Relaxed structures: Ti5Nb5Mo2

The amount of V in Ti5Nb5Mo2 was varied, by putting it in place of one Nb atom (next to 2 Mo, 4 Nb and 8 Ti) in cells of 36 and 12 atoms. In each cell the atoms and the lattice relaxed.

Ti5Nb5Mo2 (C2/m), relaxed in PBEsol:
{"group": "C2/m", "cell": {"a": 9.623, "b": 4.557, "c": 9.712, "beta": 110.39}, "sites": [["Mo", "4i", 0.1709, 0.5, 0.9953], ["Nb", "2d", 0, 0.5, 0.5], ["Nb", "4i", 0.083, 0.5, 0.2373], ["Nb", "4i", 0.2483, 0, 0.2511], ["Ti", "2a", 0, 0, 0], ["Ti", "4i", 0.0937, 0, 0.7601], ["Ti", "4i", 0.1611, 0, 0.5023]]}

Ti5Nb5Mo2 (C2/m), relaxed in r2SCAN+rVV10:
{"group": "C2/m", "cell": {"a": 9.688, "b": 4.596, "c": 9.799, "beta": 110.64}, "sites": [["Mo", "4i", 0.171, 0.5, 0.995], ["Nb", "2d", 0, 0.5, 0.5], ["Nb", "4i", 0.0817, 0.5, 0.2347], ["Nb", "4i", 0.2484, 0, 0.2528], ["Ti", "2a", 0, 0, 0], ["Ti", "4i", 0.0939, 0, 0.7608], ["Ti", "4i", 0.1621, 0, 0.505]]}

Ti5Nb5Mo2 (C2/m), relaxed in HSE06:
{"group": "C2/m", "cell": {"a": 9.674, "b": 4.631, "c": 9.82, "beta": 111.36}, "sites": [["Mo", "4i", 0.1705, 0.5, 0.9951], ["Nb", "2d", 0, 0.5, 0.5], ["Nb", "4i", 0.0788, 0.5, 0.2302], ["Nb", "4i", 0.2487, 0, 0.2551], ["Ti", "2a", 0, 0, 0], ["Ti", "4i", 0.0971, 0, 0.763], ["Ti", "4i", 0.1637, 0, 0.5087]]}

V substituting for Nb (next to 2 Mo, 4 Nb and 8 Ti) in Ti5Nb5Mo2 (C2/m), 6.67% V, relaxed in r2SCAN:
36
Lattice="-4.8253 -6.9122 0.0022 -4.8253 6.9122 0.0022 3.4745 0 -9.1875" pbc="T T T"
Mo 1.805 -2.305 -9.156
Mo -2.989 0 -9.162
Mo 1.805 2.305 -9.156
Nb -1.376 -4.608 -7.046
Ti -3.09 -2.309 -7.001
Nb -1.39 0 -7.023
Ti 1.757 0 -6.973
Ti -3.09 2.309 -7.001
Nb -1.376 4.608 -7.046
Nb 0.166 -2.289 -6.871
Nb -4.665 0 -6.864
Nb 0.166 2.289 -6.871
Ti -4.619 -2.338 -4.653
Ti -4.619 2.338 -4.653
Nb -3.069 -4.629 -4.594
Ti -1.56 -2.297 -4.551
Ti 0.184 0 -4.629
Ti -1.56 2.297 -4.551
Nb -3.069 4.629 -4.594
Ti -6.261 0 -4.457
Nb -3.162 0 -4.547
Nb -6.309 -2.274 -2.317
Nb -1.552 0 -2.315
Nb -6.309 2.274 -2.317
Nb -4.8 -4.612 -2.166
Ti -3.124 -2.271 -2.203
Ti -7.882 0 -2.184
Ti -3.124 2.271 -2.203
Nb -4.8 4.612 -2.166
V -4.815 0 -2.034
Mo -7.984 -2.308 -0.054
Mo -3.194 0 -0.067
Mo -7.984 2.308 -0.054
Ti -4.828 -2.285 -0.012
Ti -0.011 0 -0.012
Ti -4.828 2.285 -0.012

V substituting for Nb (next to 2 Mo, 4 Nb and 8 Ti) in Ti5Nb5Mo2 (C2/m), 6.67% V, relaxed in PBEsol:
36
Lattice="-4.7851 -6.8173 -0.0144 -4.7851 6.8173 -0.0144 3.414 0 -9.0939" pbc="T T T"
Mo 1.762 -2.274 -9.071
Mo -2.996 0 -9.094
Mo 1.762 2.274 -9.071
Nb -1.386 -4.546 -6.958
Nb -1.386 4.546 -6.958
Ti -3.084 -2.275 -6.937
Nb -1.399 0 -6.938
Ti 1.718 0 -6.9
Ti -3.084 2.275 -6.937
Nb 0.143 -2.259 -6.824
Nb -4.645 0 -6.835
Nb 0.143 2.259 -6.824
Nb -3.063 -4.563 -4.567
Ti -4.597 -2.299 -4.596
Ti 0.164 0 -4.567
Ti -4.597 2.299 -4.596
Nb -3.063 4.563 -4.567
Ti -1.562 -2.265 -4.535
Ti -6.242 0 -4.474
Nb -3.143 0 -4.519
Ti -1.562 2.265 -4.535
Nb -6.269 -2.238 -2.308
Nb -1.546 0 -2.29
Nb -6.269 2.238 -2.308
Nb -4.77 -4.546 -2.188
Ti -3.104 -2.246 -2.199
Ti -7.83 0 -2.206
Ti -3.104 2.246 -2.199
Nb -4.77 4.546 -2.188
V -4.786 0 -2.07
Mo -7.918 -2.275 -0.078
Mo -3.167 0 -0.075
Mo -7.918 2.275 -0.078
Ti -4.788 -2.254 -0.028
Ti -0.007 0 -0.014
Ti -4.788 2.254 -0.028

V substituting for Nb (next to 2 Mo, 4 Nb and 8 Ti) in Ti5Nb5Mo2 (C2/m), 6.67% V, relaxed in r2SCAN+rVV10:
36
Lattice="-4.8144 -6.8853 -0.0002 -4.8144 6.8853 -0.0002 3.4622 0 -9.1627" pbc="T T T"
Mo 1.796 -2.296 -9.132
Mo -2.988 0 -9.14
Mo 1.796 2.296 -9.132
Nb -1.376 -4.59 -7.024
Ti -3.085 -2.3 -6.983
Nb -1.39 0 -7.001
Ti 1.751 0 -6.953
Ti -3.085 2.3 -6.983
Nb -1.376 4.59 -7.024
Nb 0.161 -2.28 -6.854
Nb -4.659 0 -6.85
Nb 0.161 2.28 -6.854
Nb -3.065 -4.611 -4.583
Ti -4.61 -2.328 -4.64
Ti 0.182 0 -4.614
Ti -4.61 2.328 -4.64
Nb -3.065 4.611 -4.583
Ti -1.559 -2.288 -4.544
Ti -6.251 0 -4.454
Nb -3.158 0 -4.534
Ti -1.559 2.288 -4.544
Nb -6.295 -2.264 -2.313
Nb -1.548 0 -2.31
Nb -6.295 2.264 -2.313
Nb -4.79 -4.593 -2.168
Ti -3.118 -2.262 -2.202
Ti -7.867 0 -2.187
Ti -3.118 2.262 -2.202
Nb -4.79 4.593 -2.168
V -4.805 0 -2.037
Mo -7.965 -2.299 -0.058
Mo -3.186 0 -0.068
Mo -7.965 2.299 -0.058
Ti -4.817 -2.276 -0.014
Ti -0.01 0 -0.013
Ti -4.817 2.276 -0.014

V substituting for Nb (next to 2 Mo, 4 Nb and 8 Ti) in Ti5Nb5Mo2 (C2/m), 6.67% V, relaxed in HSE06:
36
Lattice="-4.8095 -6.9391 0.0318 -4.8095 6.9391 0.0318 3.5195 0 -9.1642" pbc="T T T"
Mo 1.858 -2.317 -9.125
Mo -2.914 0 -9.105
Mo 1.858 2.317 -9.125
Nb -1.342 -4.624 -7.042
Ti -3.057 -2.319 -6.966
Nb -1.345 0 -7.015
Ti 1.782 0 -6.954
Ti -3.057 2.319 -6.966
Nb -1.342 4.624 -7.042
Nb 0.206 -2.294 -6.811
Nb -4.619 0 -6.786
Nb 0.206 2.294 -6.811
Ti -4.573 -2.355 -4.641
Ti 0.21 0 -4.636
Ti -4.573 2.355 -4.641
Nb -3.029 -4.656 -4.545
Ti -1.529 -2.311 -4.493
Nb -3.14 0 -4.511
Ti -1.529 2.311 -4.493
Nb -3.029 4.656 -4.545
Ti -6.175 0 -4.351
Nb -6.265 -2.288 -2.282
Nb -1.539 0 -2.312
Nb -6.265 2.288 -2.282
Ti -3.091 -2.268 -2.163
Ti -3.091 2.268 -2.163
Nb -4.761 -4.633 -2.095
Ti -7.824 0 -2.114
Nb -4.761 4.633 -2.095
V -4.775 0 -1.95
Mo -3.192 0 -0.052
Mo -7.962 -2.316 -0.006
Ti -4.811 -2.295 0.021
Ti -0.015 0 -0.014
Mo -7.962 2.316 -0.006
Ti -4.811 2.295 0.021

V substituting for Nb (next to 2 Mo, 4 Nb and 8 Ti) in Ti5Nb5Mo2 (C2/m), 20% V, relaxed in r2SCAN:
12
Lattice="0 -4.5705 0 -4.7922 2.2853 0.0155 -1.3159 2.2853 -9.1728" pbc="T T T"
Nb -1.36 0 -7.033
Ti -3.031 2.285 -6.976
Nb -4.61 0 -6.845
Ti -4.577 2.285 -4.639
Ti -1.458 -2.285 -4.463
Nb -3.072 0 -4.529
Nb -1.469 0 -2.314
Ti -3.106 -2.285 -2.206
V -4.773 0 -2.062
Mo -3.168 0 -0.082
Mo -1.638 -2.285 -0.004
Ti -0.014 0 -0.041

V substituting for Nb (next to 2 Mo, 4 Nb and 8 Ti) in Ti5Nb5Mo2 (C2/m), 20% V, relaxed in PBEsol:
12
Lattice="0 -4.5244 0 -4.7447 2.2622 -0.0021 -1.3363 2.2622 -9.0815" pbc="T T T"
Nb -1.369 0 -6.937
Ti -3.026 2.262 -6.907
Nb -4.59 0 -6.807
Ti -4.545 2.262 -4.571
Nb -3.068 0 -4.494
Ti -1.471 -2.262 -4.45
Nb -1.464 0 -2.29
Ti -3.075 -2.262 -2.194
V -4.737 0 -2.088
Mo -3.136 0 -0.091
Mo -1.618 -2.262 -0.01
Ti -0.011 0 -0.041

V substituting for Nb (next to 2 Mo, 4 Nb and 8 Ti) in Ti5Nb5Mo2 (C2/m), 20% V, relaxed in r2SCAN+rVV10:
12
Lattice="0 -4.5582 0 -4.7807 2.2791 0.0136 -1.3164 2.2791 -9.1435" pbc="T T T"
Nb -1.36 0 -7.005
Ti -3.026 2.279 -6.953
Nb -4.606 0 -6.826
Ti -4.563 2.279 -4.621
Ti -1.457 -2.279 -4.454
Nb -3.069 0 -4.514
Nb -1.466 0 -2.306
Ti -3.097 -2.279 -2.2
V -4.762 0 -2.064
Mo -3.161 0 -0.083
Mo -1.635 -2.279 -0.003
Ti -0.015 0 -0.041

V substituting for Nb (next to 2 Mo, 4 Nb and 8 Ti) in Ti5Nb5Mo2 (C2/m), 20% V, relaxed in HSE06:
12
Lattice="0 -4.5952 0 -4.7641 2.2976 0.0446 -1.2523 2.2976 -9.136" pbc="T T T"
Nb -1.318 0 -7.044
Ti -2.979 2.298 -6.931
Nb -4.534 0 -6.773
Ti -4.527 2.298 -4.65
Nb -3.014 0 -4.515
Ti -1.407 -2.298 -4.393
Nb -1.444 0 -2.312
Ti -3.092 -2.298 -2.175
V -4.73 0 -1.965
Mo -3.156 0 -0.069
Mo -1.619 -2.298 -0.007
Ti -0.018 0 -0.034
